Relaxed structures: NaI

In NaI, one I atom in 16 was replaced by Se or Te. All runs used one cell of 32 atoms, in which the atoms and the lattice relaxed.

Se substituting for I in NaI (Fm-3m), 1 in 16, spin-polarized, relaxed in PBEsol (VASP):
{"group": "Im-3m", "cell": {"a": 12.729}, "sites": [["I", "6b", 0, 0, 0.5], ["I", "24h", 0, 0.2493, 0.2493], ["Na", "8c", 0.25, 0.25, 0.25], ["Na", "12d", 0, 0.25, 0.5], ["Na", "12e", 0, 0, 0.2399], ["Se", "2a", 0, 0, 0]]}

Te substituting for I in NaI (Fm-3m), 1 in 16, spin-polarized, relaxed in PBEsol (VASP):
{"group": "Im-3m", "cell": {"a": 12.787}, "sites": [["I", "6b", 0, 0, 0.5], ["I", "24h", 0, 0.2501, 0.2501], ["Na", "8c", 0.25, 0.25, 0.25], ["Na", "12d", 0, 0.25, 0.5], ["Na", "12e", 0, 0, 0.25], ["Te", "2a", 0, 0, 0]]}
